MnGeO3 (Pmma)

MnGeO3 was built from CuGeO3 (Pmma) by replacing Cu by Mn.

How was it computed?
Our DFT code relaxed the cell in r2SCAN+rVV10, with our DFT code's soft PAW datasets, plane waves to 500 eV, Gaussian smearing of 0.1 eV. That geometry also served for HLE17 (VASP). A copy was also relaxed with rVV10 (our DFT code).

Computing times, on virtual CPUs of a shared AMD EPYC server
Method | k-points | One run
r2SCAN+rVV10 (our DFT code) | 4×10×6 | 2.1 min on 1 CPU
rVV10 (our DFT code) | 4×10×6 | 58 s on 1 CPU
r2SCAN (our DFT code) | 4×10×6 | 83 s on 1 CPU
HLE17 (VASP) | 4×10×6 | not given
HSE06 (our DFT code) | 4×10×6 | 76 s on 8 CPUs
PBEsol+DMFT (w2dynamics) | 12×8×4 | not given
One run is the wall time to compute the 10-atom cell from scratch, at fixed geometry with those k-points, plus any analysis of its bands, orbitals and charges, which differs between methods. DMFT's k-points and times are for primitive cells, which can have fewer atoms, and one run covers its bands and all the iterations of its loop.

A machine-learned potential finds that this structure, once disturbed, distorts and gains at least 25 meV per atom. The formation energy's elemental references include antiferromagnetic fcc Mn. HLE17 is the meta-GGA TPSS with its exchange raised by a quarter and its correlation halved, for band gaps. Bulk MnGeO3 was computed with parallel spins. At its relaxed geometry under rVV10, the lower of two antiparallel starts ends about 20 meV per magnetic atom lower, so the moment, gap and stability given are not the ground state's.

Where are the atoms?
The crystal is orthorhombic, Pmma (No. 51), with a = 8.210 Å, b = 3.051 Å, c = 4.828 Å. Its sites are O 2e (1/4, 0, 0.674), 4j (0.082, 1/2, 0.245); Mn 2a (0, 0, 0); Ge 2f (1/4, 1/2, 0.463).

What does the calculation predict?
Property | r2SCAN+rVV10 | rVV10 | HLE17
Band gap (eV) | 0.00 | 0.00 | 0.41
Formation energy (eV/atom) | −1.862 | −1.601 | n/a
Spin moment per atom (μB) | 1.00 | 0.94 | 1.00
Volume per atom (Å³) | 12.09 | 12.58 | n/a

It has no band gap in r2SCAN+rVV10, and the states at the Fermi level are mainly Mn d and O p. Dynamical mean-field theory (PBEsol+DMFT in w2dynamics; U = 6.8 eV and J = 0.76 eV on Mn d; a static U of 8 eV on O p) describes the paramagnet at 600 K. Such results depend on U and J, and a gap is typically 0.6 eV off. The paramagnet is an insulator, whose gap is set by a wide band with few states. It has a gap of about 1.6 eV and unscreened d moments of up to 4.8 μB.

What has been measured?
A sample of this composition has been made, with a cell that fits R-3 (Ross et al., 1991).

What is known of its stability?
At 0 K, r2SCAN+rVV10 finds it unstable in this magnetic order, though rVV10 finds no imaginary vibration at the zone centre.